Relaxed structures: MgPbF6

In MgPbF6, one Pb atom in 4 was replaced by In, Sn or Bi. All runs used one cell of 32 atoms, in which the atoms and the lattice relaxed.

MgPbF6 (R-3), relaxed in r2SCAN+rVV10:
{"group": "R-3", "cell": {"a": 5.058, "c": 14.206}, "sites": [["F", "18f", 0.0104, 0.3572, 0.2482], ["Mg", "3b", 0, 0, 0.5], ["Pb", "3a", 0, 0, 0]]}

In substituting for Pb in MgPbF6 (R-3), 1 in 4, spin-polarized, relaxed in r2SCAN:
{"group": "R-3", "cell": {"a": 10.341, "c": 14.234}, "sites": [["F", "18f", 0.0033, 0.6844, 0.752], ["F", "18f", 0.0059, 0.1861, 0.751], ["F", "18f", 0.0137, 0.1619, 0.4183], ["F", "18f", 0.0211, 0.8496, 0.9142], ["In", "3a", 0, 0, 0], ["Mg", "3b", 0, 0, 0.5], ["Mg", "9d", 0, 0.5, 0.5], ["Pb", "9e", 0, 0.5, 0]]}

In substituting for Pb in MgPbF6 (R-3), 1 in 4, spin-polarized, relaxed in PBEsol:
{"group": "R-3", "cell": {"a": 10.734, "c": 14.114}, "sites": [["F", "18f", 0.0008, 0.6943, 0.754], ["F", "18f", 0.0064, 0.1971, 0.7497], ["F", "18f", 0.024, 0.1625, 0.4182], ["F", "18f", 0.0353, 0.8634, 0.9146], ["In", "3a", 0, 0, 0], ["Mg", "3b", 0, 0, 0.5], ["Mg", "9d", 0, 0.5, 0.5], ["Pb", "9e", 0, 0.5, 0]]}

In substituting for Pb in MgPbF6 (R-3), 1 in 4, spin-polarized, relaxed in r2SCAN+rVV10:
{"group": "R-3", "cell": {"a": 10.061, "c": 14.285}, "sites": [["F", "18f", 0.004, 0.6768, 0.752], ["F", "18f", 0.0054, 0.1613, 0.4184], ["F", "18f", 0.0064, 0.1783, 0.7511], ["F", "18f", 0.0132, 0.8413, 0.9143], ["In", "3a", 0, 0, 0], ["Mg", "3b", 0, 0, 0.5], ["Mg", "9d", 0, 0.5, 0.5], ["Pb", "9e", 0, 0.5, 0]]}

Sn substituting for Pb in MgPbF6 (R-3), 1 in 4, relaxed in r2SCAN:
{"group": "R-3", "cell": {"a": 10.369, "c": 14.067}, "sites": [["F", "18f", 0.0006, 0.6845, 0.7553], ["F", "18f", 0.0067, 0.1873, 0.7506], ["F", "18f", 0.0124, 0.1614, 0.4178], ["F", "18f", 0.028, 0.8605, 0.9187], ["Mg", "3b", 0, 0, 0.5], ["Mg", "9d", 0, 0.5, 0.5], ["Pb", "9e", 0, 0.5, 0], ["Sn", "3a", 0, 0, 0]]}

Sn substituting for Pb in MgPbF6 (R-3), 1 in 4, relaxed in PBEsol:
{"group": "R-3", "cell": {"a": 10.61, "c": 14.028}, "sites": [["F", "18f", 0.0002, 0.3097, 0.2442], ["F", "18f", 0.0068, 0.1936, 0.75], ["F", "18f", 0.0185, 0.1619, 0.4179], ["F", "18f", 0.0345, 0.8675, 0.9185], ["Mg", "3b", 0, 0, 0.5], ["Mg", "9d", 0, 0.5, 0.5], ["Pb", "9e", 0, 0.5, 0], ["Sn", "3a", 0, 0, 0]]}

Sn substituting for Pb in MgPbF6 (R-3), 1 in 4, relaxed in r2SCAN+rVV10:
{"group": "R-3", "cell": {"a": 10.099, "c": 14.118}, "sites": [["F", "18f", 0.0014, 0.6767, 0.7549], ["F", "18f", 0.0043, 0.1607, 0.4179], ["F", "18f", 0.0066, 0.1792, 0.7512], ["F", "18f", 0.0197, 0.8515, 0.9188], ["Mg", "3b", 0, 0, 0.5], ["Mg", "9d", 0, 0.5, 0.5], ["Pb", "9e", 0, 0.5, 0], ["Sn", "3a", 0, 0, 0]]}

Bi substituting for Pb in MgPbF6 (R-3), 1 in 4, spin-polarized, relaxed in r2SCAN:
{"group": "R-3", "cell": {"a": 10.394, "c": 14.228}, "sites": [["Bi", "3a", 0, 0, 0], ["F", "18f", 0.0034, 0.1854, 0.7523], ["F", "18f", 0.007, 0.6872, 0.7496], ["F", "18f", 0.0154, 0.8417, 0.9125], ["F", "18f", 0.0165, 0.1625, 0.4188], ["Mg", "3b", 0, 0, 0.5], ["Mg", "9d", 0, 0.5, 0.5], ["Pb", "9e", 0, 0.5, 0]]}

Bi substituting for Pb in MgPbF6 (R-3), 1 in 4, spin-polarized, relaxed in PBEsol:
{"group": "R-3", "cell": {"a": 10.646, "c": 14.178}, "sites": [["Bi", "3a", 0, 0, 0], ["F", "18f", 0.0026, 0.1914, 0.7527], ["F", "18f", 0.0065, 0.6933, 0.7495], ["F", "18f", 0.0219, 0.8486, 0.9127], ["F", "18f", 0.0232, 0.1629, 0.4188], ["Mg", "3b", 0, 0, 0.5], ["Mg", "9d", 0, 0.5, 0.5], ["Pb", "9e", 0, 0.5, 0]]}

Bi substituting for Pb in MgPbF6 (R-3), 1 in 4, spin-polarized, relaxed in r2SCAN+rVV10:
{"group": "R-3", "cell": {"a": 10.132, "c": 14.272}, "sites": [["Bi", "3a", 0, 0, 0], ["F", "18f", 0.0042, 0.1782, 0.7522], ["F", "18f", 0.0056, 0.659, 0.4164], ["F", "18f", 0.0081, 0.834, 0.9123], ["F", "18f", 0.0087, 0.162, 0.4189], ["Mg", "3b", 0, 0, 0.5], ["Mg", "9d", 0, 0.5, 0.5], ["Pb", "9e", 0, 0.5, 0]]}
